Relaxed structures: Ge2Sb2Se5

Films of Ge2Sb2Se5 with (010) faces were cut to different thicknesses. Each has the bulk's composition, and bare surfaces. Indices refer to the conventional cell of the ordered crystal (Cm). On the tetragonal axes of the simpler crystal in which Ge and Sb aren't told apart, (010) is of the type {001}. The in-plane lattice was held at the bulk's, and all atoms relaxed.

Ge2Sb2Se5 (Cm), relaxed in LDA (VASP):
{"group": "Cm", "cell": {"a": 12.515, "b": 5.605, "c": 8.848, "beta": 134.54}, "sites": [["Ge", "2a", 0.0927, 0, 0.3733], ["Ge", "2a", 0.4865, 0, 0.9837], ["Sb", "2a", 0.1866, 0.5, 0.7928], ["Sb", "2a", 0.3118, 0, 0.2167], ["Se", "2a", 0.0032, 0, 0.0096], ["Se", "2a", 0.1016, 0.5, 0.3961], ["Se", "2a", 0.209, 0, 0.8071], ["Se", "2a", 0.308, 0.5, 0.2099], ["Se", "2a", 0.4007, 0, 0.6108]]}

The (010) surface of Ge2Sb2Se5 (Cm), 5.6 Å film, relaxed in LDA (VASP):
18
Lattice="8.9212 0.0003 0 -0.0708 8.8469 0 0 0 15.8026" pbc="T T F"
Se 8.026 2.557 6.346
Sb 1.597 3.486 6.557
Se 4.478 4.412 6.643
Sb 7.155 5.285 6.587
Se 0.909 6.237 6.557
Ge 8.794 0.035 6.697
Se 2.775 0.819 6.66
Se 6.21 7.988 6.671
Ge 5.293 1.915 6.766
Ge 0.797 6.338 9.037
Se 1.785 3.565 9.132
Ge 4.298 4.458 9.106
Se 7.2 5.243 9.143
Sb 2.73 0.861 9.215
Se 5.405 1.814 9.245
Sb 6.022 7.91 9.246
Se -0.018 8.836 9.16
Se 3.53 6.981 9.457

The (010) surface of Ge2Sb2Se5 (Cm), 8.4 Å film, relaxed in LDA (VASP):
27
Lattice="8.9212 0.0003 0 -0.0708 8.8469 0 0 0 18.6052" pbc="T T F"
Se 8.079 2.519 6.457
Sb 1.599 3.48 6.5
Sb 7.148 5.395 6.529
Se 6.328 7.997 6.538
Se 2.793 0.941 6.563
Ge 8.776 0.066 6.701
Ge 5.141 1.956 6.692
Se 4.527 4.386 6.702
Se 0.852 6.128 6.716
Sb 2.726 0.834 9.303
Se 5.431 1.799 9.303
Se 1.859 3.572 9.303
Ge 4.344 4.535 9.303
Se 7.183 5.183 9.303
Ge 0.746 6.211 9.303
Se 3.484 6.965 9.303
Sb 5.997 7.886 9.303
Se -0.037 8.757 9.303
Ge 8.776 0.066 11.904
Ge 5.141 1.956 11.913
Se 4.527 4.386 11.903
Se 0.852 6.128 11.889
Se 2.793 0.941 12.042
Se 8.079 2.519 12.148
Sb 1.599 3.48 12.105
Sb 7.148 5.395 12.076
Se 6.328 7.997 12.067

The (010) surface of Ge2Sb2Se5 (Cm), 11.2 Å film, relaxed in LDA (VASP):
36
Lattice="8.9212 0.0003 0 -0.0708 8.8469 0 0 0 21.4077" pbc="T T F"
Se 8.041 2.539 6.357
Sb 1.587 3.505 6.508
Sb 7.161 5.32 6.517
Se 0.879 6.235 6.51
Se 2.781 0.858 6.572
Se 4.49 4.377 6.593
Se 6.247 7.99 6.554
Ge 8.793 0.03 6.692
Ge 5.26 1.937 6.764
Se 1.812 3.563 9.137
Ge 4.322 4.461 9.107
Se 7.203 5.246 9.123
Ge 0.797 6.321 9.051
Sb 2.72 0.843 9.163
Sb 6.007 7.921 9.181
Se -0.031 8.803 9.202
Se 5.39 1.816 9.289
Se 3.525 6.972 9.327
Se 8.021 2.549 12.081
Se 0.894 6.239 12.119
Sb 1.582 3.497 12.226
Se 4.465 4.38 12.205
Sb 7.145 5.267 12.244
Ge 8.818 0.038 12.301
Se 2.778 0.823 12.285
Se 6.237 7.987 12.27
Ge 5.293 1.898 12.357
Ge 0.764 6.361 14.644
Ge 4.297 4.453 14.716
Se 7.206 5.282 14.836
Se -0.006 8.801 14.814
Sb 2.736 0.897 14.89
Se 5.375 1.812 14.898
Se 1.822 3.566 14.854
Sb 6.012 7.928 14.899
Se 3.545 6.962 15.051
